Relaxed structures: BaCaTi2O6

Biaxial strain was applied to BaCaTi2O6 in the (100) plane. Positive strain is tensile. The atoms and the rest of the lattice relaxed, so that the only stress is the imposed one.

BaCaTi2O6 (Pmm2), -2.4% biaxial strain in the (100) plane, relaxed in HSE06:
{"group": "Pmm2", "cell": {"a": 3.941, "b": 5.437, "c": 5.496}, "sites": [["Ba", "1b", 0, 0.5, 0.4993], ["Ca", "1a", 0, 0, 0.0275], ["O", "1a", 0, 0, 0.479], ["O", "1b", 0, 0.5, 0.9935], ["O", "2h", 0.5, 0.2433, 0.2313], ["O", "2h", 0.5, 0.2458, 0.7424], ["Ti", "1c", 0.5, 0, 0.5089], ["Ti", "1d", 0.5, 0.5, 0.0042]]}

BaCaTi2O6 (Pmm2), -2.4% biaxial strain in the (100) plane, relaxed in PBEsol:
{"group": "Pmm2", "cell": {"a": 3.94, "b": 5.42, "c": 5.473}, "sites": [["Ba", "1b", 0, 0.5, 0.4992], ["Ca", "1a", 0, 0, 0.0287], ["O", "1a", 0, 0, 0.478], ["O", "1b", 0, 0.5, 0.9942], ["O", "2h", 0.5, 0.2421, 0.2322], ["O", "2h", 0.5, 0.2472, 0.7429], ["Ti", "1c", 0.5, 0, 0.5069], ["Ti", "1d", 0.5, 0.5, 0.0026]]}

BaCaTi2O6 (Pmm2), -2.4% biaxial strain in the (100) plane, relaxed in r2SCAN:
{"group": "Pmm2", "cell": {"a": 3.954, "b": 5.453, "c": 5.508}, "sites": [["Ba", "1b", 0, 0.5, 0.4991], ["Ca", "1a", 0, 0, 0.0268], ["O", "1a", 0, 0, 0.4787], ["O", "1b", 0, 0.5, 0.9939], ["O", "2h", 0.5, 0.2426, 0.2316], ["O", "2h", 0.5, 0.2458, 0.7433], ["Ti", "1c", 0.5, 0, 0.5079], ["Ti", "1d", 0.5, 0.5, 0.0035]]}

BaCaTi2O6 (Pmm2), -1.2% biaxial strain in the (100) plane, relaxed in HSE06:
{"group": "Pmm2", "cell": {"a": 3.91, "b": 5.504, "c": 5.564}, "sites": [["Ba", "1b", 0, 0.5, 0.5003], ["Ca", "1a", 0, 0, 0.0366], ["O", "1a", 0, 0, 0.4745], ["O", "1b", 0, 0.5, 0.9909], ["O", "2h", 0.5, 0.2444, 0.2281], ["O", "2h", 0.5, 0.245, 0.7395], ["Ti", "1c", 0.5, 0, 0.5147], ["Ti", "1d", 0.5, 0.5, 0.0076]]}

BaCaTi2O6 (Pmm2), -1.2% biaxial strain in the (100) plane, relaxed in PBEsol:
{"group": "Pmm2", "cell": {"a": 3.909, "b": 5.487, "c": 5.54}, "sites": [["Ba", "1b", 0, 0.5, 0.5], ["Ca", "1a", 0, 0, 0.0373], ["O", "1a", 0, 0, 0.4735], ["O", "1b", 0, 0.5, 0.9917], ["O", "2h", 0.5, 0.2427, 0.2295], ["O", "2h", 0.5, 0.2468, 0.7404], ["Ti", "1c", 0.5, 0, 0.5121], ["Ti", "1d", 0.5, 0.5, 0.0055]]}

BaCaTi2O6 (Pmm2), -1.2% biaxial strain in the (100) plane, relaxed in r2SCAN:
{"group": "Pmm2", "cell": {"a": 3.923, "b": 5.52, "c": 5.575}, "sites": [["Ba", "1b", 0, 0.5, 0.5], ["Ca", "1a", 0, 0, 0.0359], ["O", "1a", 0, 0, 0.474], ["O", "1b", 0, 0.5, 0.9914], ["O", "2h", 0.5, 0.2435, 0.2285], ["O", "2h", 0.5, 0.2452, 0.7405], ["Ti", "1c", 0.5, 0, 0.5137], ["Ti", "1d", 0.5, 0.5, 0.0069]]}

BaCaTi2O6 (Pmm2), +1.2% biaxial strain in the (100) plane, relaxed in HSE06:
{"group": "Pmm2", "cell": {"a": 3.852, "b": 5.638, "c": 5.699}, "sites": [["Ba", "1b", 0, 0.5, 0.5025], ["Ca", "1a", 0, 0, 0.0506], ["O", "1a", 0, 0, 0.4681], ["O", "1b", 0, 0.5, 0.984], ["O", "2h", 0.5, 0.2424, 0.7354], ["O", "2h", 0.5, 0.2479, 0.2227], ["Ti", "1c", 0.5, 0, 0.5254], ["Ti", "1d", 0.5, 0.5, 0.0131]]}

BaCaTi2O6 (Pmm2), +1.2% biaxial strain in the (100) plane, relaxed in PBEsol:
{"group": "Pmm2", "cell": {"a": 3.849, "b": 5.62, "c": 5.675}, "sites": [["Ba", "1b", 0, 0.5, 0.502], ["Ca", "1a", 0, 0, 0.0508], ["O", "1a", 0, 0, 0.4669], ["O", "1b", 0, 0.5, 0.9846], ["O", "2h", 0.5, 0.2447, 0.7363], ["O", "2h", 0.5, 0.2456, 0.2246], ["Ti", "1c", 0.5, 0, 0.5225], ["Ti", "1d", 0.5, 0.5, 0.0111]]}

BaCaTi2O6 (Pmm2), +1.2% biaxial strain in the (100) plane, relaxed in r2SCAN:
{"group": "Pmm2", "cell": {"a": 3.863, "b": 5.654, "c": 5.711}, "sites": [["Ba", "1b", 0, 0.5, 0.502], ["Ca", "1a", 0, 0, 0.0494], ["O", "1a", 0, 0, 0.4674], ["O", "1b", 0, 0.5, 0.9846], ["O", "2h", 0.5, 0.2428, 0.7365], ["O", "2h", 0.5, 0.2468, 0.2234], ["Ti", "1c", 0.5, 0, 0.5243], ["Ti", "1d", 0.5, 0.5, 0.0125]]}

BaCaTi2O6 (Pmm2), +2.4% biaxial strain in the (100) plane, relaxed in HSE06:
{"group": "Pmm2", "cell": {"a": 3.824, "b": 5.705, "c": 5.766}, "sites": [["Ba", "1b", 0, 0.5, 0.5038], ["Ca", "1a", 0, 0, 0.0566], ["O", "1a", 0, 0, 0.4658], ["O", "1b", 0, 0.5, 0.9798], ["O", "2h", 0.5, 0.2409, 0.7338], ["O", "2h", 0.5, 0.2501, 0.2202], ["Ti", "1c", 0.5, 0, 0.5305], ["Ti", "1d", 0.5, 0.5, 0.0153]]}

BaCaTi2O6 (Pmm2), +2.4% biaxial strain in the (100) plane, relaxed in PBEsol:
{"group": "Pmm2", "cell": {"a": 3.821, "b": 5.686, "c": 5.742}, "sites": [["Ba", "1b", 0, 0.5, 0.5034], ["Ca", "1a", 0, 0, 0.0569], ["O", "1a", 0, 0, 0.4642], ["O", "1b", 0, 0.5, 0.98], ["O", "2h", 0.5, 0.2433, 0.7347], ["O", "2h", 0.5, 0.2477, 0.2222], ["Ti", "1c", 0.5, 0, 0.5279], ["Ti", "1d", 0.5, 0.5, 0.0137]]}

BaCaTi2O6 (Pmm2), +2.4% biaxial strain in the (100) plane, relaxed in r2SCAN:
{"group": "Pmm2", "cell": {"a": 3.834, "b": 5.721, "c": 5.779}, "sites": [["Ba", "1b", 0, 0.5, 0.5031], ["Ca", "1a", 0, 0, 0.0555], ["O", "1a", 0, 0, 0.4649], ["O", "1b", 0, 0.5, 0.9803], ["O", "2h", 0.5, 0.2413, 0.735], ["O", "2h", 0.5, 0.2489, 0.2209], ["Ti", "1c", 0.5, 0, 0.5295], ["Ti", "1d", 0.5, 0.5, 0.0148]]}

BaCaTi2O6 (Pmm2), +2.4% biaxial strain in the (100) plane, other dimensions held, relaxed in HSE06:
{"group": "Pmm2", "cell": {"a": 3.881, "b": 5.705, "c": 5.766}, "sites": [["Ba", "1b", 0, 0.5, 0.5046], ["Ca", "1a", 0, 0, 0.0588], ["O", "1a", 0, 0, 0.467], ["O", "1b", 0, 0.5, 0.9824], ["O", "2h", 0.5, 0.2417, 0.7317], ["O", "2h", 0.5, 0.25, 0.2193], ["Ti", "1c", 0.5, 0, 0.5297], ["Ti", "1d", 0.5, 0.5, 0.0154]]}

BaCaTi2O6 (Pmm2), +2.4% biaxial strain in the (100) plane, other dimensions held, relaxed in PBEsol:
{"group": "Pmm2", "cell": {"a": 3.879, "b": 5.686, "c": 5.742}, "sites": [["Ba", "1b", 0, 0.5, 0.5042], ["Ca", "1a", 0, 0, 0.0592], ["O", "1a", 0, 0, 0.4659], ["O", "1b", 0, 0.5, 0.9829], ["O", "2h", 0.5, 0.2443, 0.7325], ["O", "2h", 0.5, 0.2474, 0.2212], ["Ti", "1c", 0.5, 0, 0.5268], ["Ti", "1d", 0.5, 0.5, 0.0134]]}

BaCaTi2O6 (Pmm2), +2.4% biaxial strain in the (100) plane, other dimensions held, relaxed in r2SCAN:
{"group": "Pmm2", "cell": {"a": 3.893, "b": 5.721, "c": 5.779}, "sites": [["Ba", "1b", 0, 0.5, 0.5038], ["Ca", "1a", 0, 0, 0.0576], ["O", "1a", 0, 0, 0.4663], ["O", "1b", 0, 0.5, 0.983], ["O", "2h", 0.5, 0.2423, 0.7328], ["O", "2h", 0.5, 0.2487, 0.2201], ["Ti", "1c", 0.5, 0, 0.5285], ["Ti", "1d", 0.5, 0.5, 0.0147]]}
